Relaxed structures from a DFT study of Sb on Y's site in Y2O3 (Ia-3)

They can include metastable forms and reference structures, such as a clean host or a free molecule. Learned potentials proposed many of the starting structures, and made any amorphous part.

A periodic cell (O48SbY31, charge -1, net moment 1 μB), relaxed in HSE06:
80
Lattice="0 0 -10.6087 0 10.6087 0 10.6087 0 0" pbc="T T T"
Y 2.676 8.283 -10.572
O 3.797 1.369 -9.57
O 6.778 3.933 -9.566
O 1.505 6.631 -9.571
O 9.05 9.189 -9.431
O 9.387 1.595 -9.168
O 1.049 3.788 -9.241
O 6.353 6.79 -9.234
O 4.305 9.115 -9.227
O 6.639 1.04 -9.114
O 3.927 4.255 -9.128
O 9.229 6.323 -9.131
O 1.451 9.379 -9.015
Y 5.288 2.643 -8.311
Y 0.005 7.935 -8.27
Y 2.309 5.28 -7.968
Y 7.611 5.299 -7.966
Y 2.978 10.582 -7.978
Y 8.292 0.038 -7.943
Y 10.591 2.633 -7.641
Y 5.321 7.958 -7.608
O 1.378 1.04 -6.822
O 9.23 4.264 -6.795
O 3.933 6.34 -6.806
O 6.686 9.565 -6.782
O 4.264 1.482 -6.693
O 6.349 3.804 -6.686
O 1.054 6.77 -6.678
O 9.57 9.114 -6.66
O 1.491 3.918 -6.356
O 9.123 1.384 -6.315
O 6.805 6.678 -6.349
O 3.824 9.221 -6.346
Y 0.008 0 -5.315
Y 2.652 2.3 -5.331
Y 7.967 3.002 -5.298
Y 0.007 5.299 -5.308
Y 5.308 5.299 -5.311
Y 2.654 7.602 -5.311
Y 7.968 8.309 -5.308
Y 5.311 10.607 -5.312
O 6.799 1.377 -4.266
O 3.813 3.924 -4.271
O 9.125 6.69 -4.26
O 1.489 9.22 -4.287
O 1.049 1.497 -3.98
O 9.575 3.829 -3.933
O 4.271 6.796 -3.932
O 6.359 9.116 -3.92
O 3.941 1.045 -3.841
O 6.687 4.262 -3.814
O 1.386 6.344 -3.82
O 9.231 9.571 -3.832
Y 5.308 2.645 -3.009
Y 10.606 7.968 -2.993
Y 3.011 5.313 -2.652
Y 8.318 5.302 -2.651
Y 2.35 10.605 -2.675
Y 7.627 10.598 -2.642
Y 0.046 2.667 -2.328
Y 5.311 7.959 -2.301
O 9.198 1.18 -1.569
O 1.393 4.296 -1.496
O 6.699 6.35 -1.494
O 3.959 9.561 -1.497
O 6.332 1.48 -1.39
O 4.273 3.815 -1.39
O 9.58 6.779 -1.388
O 1.188 9.041 -1.421
O 1.603 1.442 -1.231
O 9.123 3.95 -1.049
O 3.837 6.678 -1.045
O 6.787 9.223 -1.039
Sb 10.379 10.369 -0.241
Y 5.305 0 -0.002
Y 7.943 2.341 -0.006
Y 2.642 2.969 -0.028
Y 0.009 5.296 -0.003
Y 5.307 5.303 -0.003
Y 7.977 7.618 -0.013

A periodic cell (O48SbY31, charge -2), relaxed in HSE06:
80
Lattice="0 0 -10.6087 0 10.6087 0 10.6087 0 0" pbc="T T T"
Y 0.008 5.279 -10.603
Y 5.312 5.322 -10.606
Y 2.662 8.298 -10.541
O 6.772 3.939 -9.574
O 1.503 6.614 -9.576
O 3.794 1.383 -9.55
O 8.999 9.164 -9.403
O 1.071 3.787 -9.227
O 6.357 6.791 -9.233
O 4.33 9.125 -9.222
O 6.624 1.034 -9.117
O 9.295 1.736 -9.076
O 3.943 4.272 -9.113
O 9.228 6.316 -9.143
O 1.54 9.289 -8.879
Y 5.295 2.645 -8.308
Y 0.007 7.941 -8.261
Y 8.307 0.068 -7.957
Y 2.312 5.287 -7.965
Y 7.619 5.299 -7.977
Y 2.991 10.579 -7.958
Y 10.591 2.654 -7.627
Y 5.333 7.967 -7.614
O 1.393 1.06 -6.824
O 9.232 4.286 -6.772
O 3.937 6.347 -6.802
O 6.696 9.579 -6.785
O 4.281 1.497 -6.676
O 6.356 3.807 -6.683
O 1.046 6.764 -6.671
O 9.571 9.118 -6.674
O 6.805 6.677 -6.358
O 9.134 1.389 -6.29
O 1.507 3.936 -6.337
O 3.846 9.223 -6.324
Y 5.33 0.004 -5.306
Y 2.654 2.303 -5.324
Y 7.976 2.997 -5.284
Y 0.015 5.304 -5.288
Y 5.311 5.301 -5.308
Y 2.642 7.611 -5.31
Y 7.969 8.316 -5.326
Y 0.016 10.607 -5.333
O 6.801 1.377 -4.263
O 3.817 3.927 -4.263
O 9.11 6.69 -4.262
O 1.476 9.22 -4.293
O 1.043 1.493 -3.996
O 9.588 3.826 -3.923
O 4.263 6.795 -3.934
O 6.356 9.101 -3.922
O 9.217 9.582 -3.904
O 3.948 1.038 -3.848
O 6.686 4.253 -3.814
O 1.387 6.348 -3.817
Y 5.308 2.633 -3.001
Y 10.553 7.992 -2.976
Y 2.36 10.607 -2.67
Y 3.007 5.325 -2.644
Y 8.324 5.284 -2.65
Y 7.644 10.545 -2.618
Y 0.078 2.653 -2.314
Y 5.293 7.961 -2.294
O 9.174 1.207 -1.623
O 1.398 4.32 -1.485
O 6.697 6.347 -1.509
O 3.945 9.562 -1.492
O 6.325 1.467 -1.392
O 4.295 3.837 -1.388
O 9.592 6.706 -1.403
O 1.214 8.993 -1.444
O 1.741 1.532 -1.323
O 9.128 3.937 -1.048
O 3.833 6.688 -1.032
O 6.715 9.208 -1.027
Sb 10.137 10.127 -0.483
Y 8.001 7.636 -0.067
Y 5.287 0.008 -0.003
Y 7.95 2.349 -0.005
Y 2.662 2.982 -0.031

A periodic cell (O48SbY31, charge +2), relaxed in DD-RSH-CAM:
80
Lattice="0 0 -10.6087 0 10.6087 0 10.6087 0 0" pbc="T T T"
Y 7.943 2.278 -10.599
Y 2.663 3.012 -10.556
O 9.291 9.338 -9.794
O 3.857 1.397 -9.563
O 6.812 3.91 -9.572
O 1.48 6.747 -9.565
O 9.79 1.317 -9.34
O 1.27 9.791 -9.295
O 1.047 3.858 -9.214
O 6.355 6.805 -9.245
O 4.181 9.132 -9.232
O 6.746 1.046 -9.129
O 3.919 4.256 -9.119
O 9.228 6.425 -9.135
Y 5.329 2.667 -8.299
Y 0.011 7.944 -8.332
Y 7.612 5.322 -7.959
Y 3.01 0.056 -7.947
Y 2.311 5.33 -7.944
Y 8.328 10.596 -7.947
Y 0.054 2.664 -7.599
Y 5.285 7.957 -7.616
O 1.396 1.048 -6.753
O 9.241 4.252 -6.809
O 3.914 6.365 -6.779
O 6.697 9.57 -6.816
O 4.255 1.492 -6.691
O 6.364 3.832 -6.697
O 1.038 6.813 -6.7
O 9.562 9.127 -6.749
O 9.131 1.379 -6.428
O 1.492 3.92 -6.355
O 6.774 6.694 -6.368
O 3.801 9.242 -6.359
Y 5.303 -0.001 -5.306
Y 10.607 0 -5.307
Y 2.666 2.312 -5.281
Y 7.955 2.996 -5.325
Y 5.303 5.304 -5.307
Y 10.607 5.304 -5.308
Y 2.652 7.613 -5.288
Y 7.94 8.296 -5.333
O 6.805 1.366 -4.255
O 9.116 6.689 -4.259
O 3.831 3.915 -4.245
O 1.474 9.229 -4.186
O 1.045 1.482 -3.864
O 9.569 3.795 -3.913
O 4.243 6.775 -3.917
O 6.351 9.116 -3.922
O 9.211 9.559 -3.861
O 3.909 1.039 -3.797
O 6.693 4.243 -3.835
O 1.365 6.356 -3.807
Y 5.321 2.652 -2.999
Y 10.553 7.944 -3.013
Y 2.278 0.011 -2.668
Y 2.994 5.288 -2.654
Y 8.295 5.278 -2.67
Y 7.596 10.553 -2.666
Y 10.594 2.664 -2.282
Y 5.276 7.941 -2.315
O 1.378 4.182 -1.48
O 6.687 6.352 -1.495
O 3.86 9.563 -1.483
O 6.424 1.476 -1.382
O 4.251 3.803 -1.369
O 9.559 6.75 -1.399
O 9.337 0.817 -1.32
O 0.816 9.292 -1.273
O 6.749 9.211 -1.051
O 9.126 3.861 -1.048
O 3.795 6.698 -1.041
O 1.316 1.27 -0.82
Y 7.943 7.598 -0.058
Y 5.304 0 -0.002
Sb 10.607 0 -0.002
Y 0 5.304 -0.003
Y 5.303 5.304 -0.002
Y 2.663 8.328 -0.016

A periodic cell (O48SbY31, charge +1, net moment 1 μB), relaxed in DD-RSH-CAM:
80
Lattice="0 0 -10.6087 0 10.6087 0 10.6087 0 0" pbc="T T T"
Y 2.661 3.004 -10.583
O 3.845 1.386 -9.568
O 6.803 3.911 -9.576
O 1.484 6.717 -9.566
O 9.185 9.265 -9.646
O 9.69 1.386 -9.305
O 1.051 3.835 -9.224
O 6.356 6.789 -9.242
O 4.221 9.127 -9.233
O 1.315 9.678 -9.222
O 6.727 1.045 -9.135
O 3.922 4.25 -9.128
O 9.231 6.378 -9.136
Y 5.323 2.655 -8.31
Y 0.004 7.945 -8.324
Y 3.013 0.027 -7.958
Y 2.309 5.314 -7.956
Y 7.612 5.306 -7.965
Y 8.319 10.593 -7.955
Y 0.037 2.653 -7.606
Y 5.298 7.951 -7.618
O 1.395 1.043 -6.775
O 9.238 4.247 -6.805
O 3.921 6.353 -6.79
O 6.695 9.559 -6.808
O 4.26 1.482 -6.697
O 6.362 3.821 -6.699
O 1.044 6.794 -6.7
O 9.566 9.121 -6.718
O 9.134 1.377 -6.399
O 1.491 3.913 -6.36
O 6.785 6.686 -6.367
O 3.815 9.229 -6.364
Y 2.663 2.3 -5.296
Y 7.959 2.993 -5.321
Y 0.002 5.298 -5.312
Y 5.308 5.299 -5.312
Y 2.655 7.603 -5.305
Y 7.952 8.295 -5.323
Y 0.003 10.603 -5.31
Y 5.306 10.603 -5.313
O 6.798 1.368 -4.264
O 3.829 3.912 -4.258
O 9.123 6.681 -4.266
O 1.483 9.222 -4.235
O 1.052 1.475 -3.893
O 9.568 3.803 -3.924
O 4.252 6.776 -3.925
O 6.353 9.115 -3.93
O 3.919 1.035 -3.816
O 6.694 4.244 -3.834
O 1.378 6.347 -3.822
O 9.221 9.555 -3.845
Y 5.315 2.646 -3.008
Y 10.585 7.942 -3.017
Y 3.002 5.29 -2.66
Y 8.304 5.287 -2.667
Y 2.294 10.603 -2.665
Y 7.602 10.574 -2.668
Y 10.602 2.655 -2.3
Y 5.296 7.943 -2.315
O 1.386 4.212 -1.485
O 6.689 6.344 -1.495
O 3.902 9.559 -1.489
O 9.272 0.964 -1.432
O 6.386 1.475 -1.389
O 4.255 3.805 -1.382
O 9.563 6.765 -1.398
O 0.977 9.174 -1.349
O 9.13 3.892 -1.052
O 3.812 6.687 -1.051
O 6.774 9.213 -1.056
O 1.396 1.308 -0.932
Y 7.952 2.286 -0.008
Y 0.004 5.301 -0.008
Y 5.306 5.298 -0.008
Y 7.951 7.593 -0.036
Y 2.663 8.311 -0.018
Y 5.31 10.602 -0.007
Sb 10.604 10.599 -0.011

A periodic cell (O48SbY31), relaxed in DD-RSH-CAM:
80
Lattice="0 0 -10.6087 0 10.6087 0 10.6087 0 0" pbc="T T T"
Y 2.656 3.004 -10.583
Y 7.95 7.596 -10.599
Y 5.332 10.598 -10.606
O 3.841 1.387 -9.565
O 6.791 3.917 -9.573
O 1.49 6.728 -9.54
O 9.719 1.35 -9.348
O 8.946 9.09 -9.344
O 1.051 3.831 -9.227
O 6.333 6.768 -9.23
O 4.239 9.14 -9.209
O 1.277 9.703 -9.247
O 6.74 1.076 -9.128
O 3.913 4.249 -9.139
O 9.242 6.308 -9.125
Y 5.321 2.655 -8.315
Y 10.558 7.954 -8.306
Y 3.012 0.028 -7.965
Y 2.298 5.313 -7.959
Y 7.606 5.299 -7.966
Y 8.284 10.574 -7.926
Y 0.037 2.647 -7.608
Y 5.309 7.954 -7.61
O 1.394 1.045 -6.777
O 9.229 4.238 -6.808
O 3.922 6.348 -6.799
O 6.684 9.559 -6.777
O 4.257 1.473 -6.703
O 6.354 3.817 -6.694
O 1.042 6.783 -6.7
O 9.586 9.124 -6.634
O 9.142 1.4 -6.39
O 1.476 3.9 -6.366
O 6.79 6.684 -6.356
O 3.813 9.222 -6.372
Y 10.605 0.002 -5.285
Y 2.659 2.29 -5.294
Y 7.96 2.998 -5.31
Y 5.307 5.303 -5.309
Y 10.603 5.303 -5.324
Y 2.65 7.597 -5.317
Y 7.963 8.299 -5.294
Y 5.297 10.595 -5.305
O 6.774 1.38 -4.284
O 3.821 3.916 -4.261
O 9.119 6.673 -4.273
O 1.492 9.236 -4.322
O 1.077 1.476 -3.879
O 9.566 3.829 -3.935
O 1.388 6.318 -3.853
O 4.26 6.786 -3.926
O 6.351 9.115 -3.931
O 3.921 1.032 -3.828
O 6.689 4.253 -3.828
O 9.231 9.56 -3.805
Y 5.302 2.645 -3.011
Y 0.024 7.936 -3.017
Y 7.608 0.012 -2.669
Y 3.006 5.306 -2.657
Y 8.307 5.313 -2.655
Y 2.314 10.537 -2.66
Y 10.585 2.676 -2.329
Y 5.324 7.957 -2.31
O 9.102 1.259 -1.654
O 1.318 8.89 -1.562
O 1.406 4.226 -1.473
O 6.687 6.343 -1.498
O 3.995 9.591 -1.484
O 6.318 1.492 -1.375
O 4.246 3.806 -1.389
O 9.567 6.803 -1.39
O 6.816 9.226 -1.051
O 9.133 3.976 -1.03
O 3.847 6.677 -1.047
O 1.364 1.271 -0.905
Y 7.952 2.312 -0.061
Y 0.01 5.327 -0.013
Y 5.315 5.29 -0.016
Y 2.687 8.278 -0.037
Sb 10.58 10.602 -0.012

A periodic cell (O48SbY31, charge -1, net moment 1 μB), relaxed in DD-RSH-CAM:
80
Lattice="0 0 -10.6087 0 10.6087 0 10.6087 0 0" pbc="T T T"
Y 7.939 2.347 -10.605
Y 0.005 5.289 -10.605
Y 2.675 8.28 -10.562
O 3.796 1.373 -9.568
O 6.766 3.933 -9.562
O 1.497 6.619 -9.572
O 9.074 9.204 -9.453
O 1.051 3.787 -9.237
O 6.362 6.788 -9.23
O 4.311 9.123 -9.225
O 6.628 1.038 -9.123
O 9.335 1.639 -9.128
O 3.926 4.253 -9.132
O 9.219 6.332 -9.139
O 1.491 9.326 -8.972
Y 5.284 2.64 -8.312
Y 0.014 7.929 -8.263
Y 2.307 5.275 -7.97
Y 7.608 5.297 -7.964
Y 2.989 10.579 -7.97
Y 8.29 0.049 -7.945
Y 10.588 2.64 -7.631
Y 5.323 7.959 -7.606
O 1.382 1.043 -6.824
O 9.223 4.266 -6.78
O 3.93 6.345 -6.799
O 6.69 9.565 -6.778
O 4.262 1.478 -6.693
O 6.353 3.811 -6.689
O 1.057 6.757 -6.677
O 9.562 9.12 -6.668
O 1.487 3.917 -6.357
O 6.797 6.681 -6.352
O 9.132 1.385 -6.308
O 3.84 9.214 -6.345
Y 5.315 0.001 -5.315
Y 2.649 2.298 -5.335
Y 7.968 3.004 -5.297
Y 0.01 5.296 -5.304
Y 5.306 5.298 -5.313
Y 2.655 7.599 -5.313
Y 7.967 8.312 -5.309
Y 0.014 10.605 -5.321
O 6.796 1.38 -4.257
O 3.82 3.922 -4.266
O 9.13 6.691 -4.261
O 1.48 9.21 -4.278
O 1.047 1.488 -3.991
O 3.943 1.049 -3.853
O 9.573 3.832 -3.929
O 4.267 6.788 -3.929
O 6.359 9.121 -3.92
O 6.69 4.258 -3.823
O 1.389 6.354 -3.823
O 9.229 9.572 -3.837
Y 5.306 2.646 -3.011
Y 10.596 7.965 -3.005
Y 2.356 0.006 -2.682
Y 3.013 5.313 -2.652
Y 8.321 5.301 -2.653
Y 7.614 10.587 -2.646
Y 0.058 2.666 -2.33
Y 5.31 7.958 -2.299
O 9.213 1.157 -1.546
O 1.394 4.302 -1.487
O 6.7 6.35 -1.49
O 3.951 9.554 -1.491
O 6.341 1.471 -1.401
O 4.275 3.831 -1.396
O 9.581 6.774 -1.39
O 1.166 9.066 -1.406
O 1.647 1.482 -1.284
O 9.129 3.943 -1.057
O 3.841 6.681 -1.046
O 6.783 9.22 -1.038
Sb 10.346 10.338 -0.273
Y 5.298 0.005 -0.005
Y 2.648 2.98 -0.031
Y 5.305 5.306 -0.001
Y 7.973 7.606 -0.023

A periodic cell (O48SbY31, charge -2), relaxed in DD-RSH-CAM:
80
Lattice="0 0 -10.6087 0 10.6087 0 10.6087 0 0" pbc="T T T"
Y 0.004 5.28 -10.602
Y 5.311 5.322 -10.604
Y 2.665 8.293 -10.539
O 3.798 1.384 -9.551
O 6.76 3.939 -9.57
O 1.492 6.612 -9.576
O 9.013 9.168 -9.407
O 1.069 3.79 -9.226
O 6.359 6.785 -9.227
O 4.333 9.133 -9.221
O 6.621 1.034 -9.128
O 9.263 1.755 -9.053
O 3.938 4.268 -9.121
O 9.223 6.32 -9.146
O 1.566 9.254 -8.856
Y 5.293 2.642 -8.314
Y 0.011 7.937 -8.254
Y 8.302 0.071 -7.955
Y 2.306 5.284 -7.967
Y 7.613 5.298 -7.976
Y 2.996 10.575 -7.955
Y 10.584 2.656 -7.622
Y 5.329 7.964 -7.609
O 1.393 1.06 -6.821
O 9.226 4.286 -6.762
O 3.932 6.346 -6.794
O 6.698 9.572 -6.776
O 4.277 1.49 -6.681
O 6.354 3.816 -6.688
O 1.05 6.752 -6.671
O 9.567 9.126 -6.677
O 6.797 6.682 -6.36
O 9.142 1.389 -6.286
O 1.499 3.93 -6.342
O 3.857 9.218 -6.324
Y 5.331 0.007 -5.309
Y 2.652 2.297 -5.327
Y 7.972 3.001 -5.29
Y 0.016 5.302 -5.288
Y 5.311 5.302 -5.309
Y 2.644 7.605 -5.312
Y 7.971 8.319 -5.322
Y 0.018 10.604 -5.331
O 6.794 1.383 -4.26
O 3.825 3.923 -4.264
O 9.122 6.693 -4.259
O 1.473 9.214 -4.289
O 1.043 1.483 -3.999
O 3.948 1.041 -3.859
O 9.581 3.834 -3.922
O 4.26 6.788 -3.928
O 6.36 9.113 -3.918
O 9.215 9.58 -3.908
O 6.691 4.251 -3.822
O 1.392 6.351 -3.825
Y 5.307 2.635 -3.006
Y 10.557 7.992 -2.977
Y 2.365 0.003 -2.674
Y 3.01 5.321 -2.646
Y 8.328 5.289 -2.648
Y 7.642 10.549 -2.619
Y 0.08 2.656 -2.318
Y 5.297 7.963 -2.291
O 9.178 1.203 -1.608
O 1.398 4.325 -1.478
O 6.701 6.351 -1.497
O 3.941 9.559 -1.484
O 6.329 1.464 -1.397
O 1.763 1.557 -1.357
O 4.295 3.848 -1.393
O 9.589 6.703 -1.404
O 1.21 9.006 -1.44
O 9.135 3.934 -1.052
O 3.843 6.689 -1.038
O 6.711 9.207 -1.03
Sb 10.12 10.109 -0.502
Y 8 7.633 -0.062
Y 5.289 0.009 -0.007
Y 7.946 2.356 0
Y 2.664 2.988 -0.036
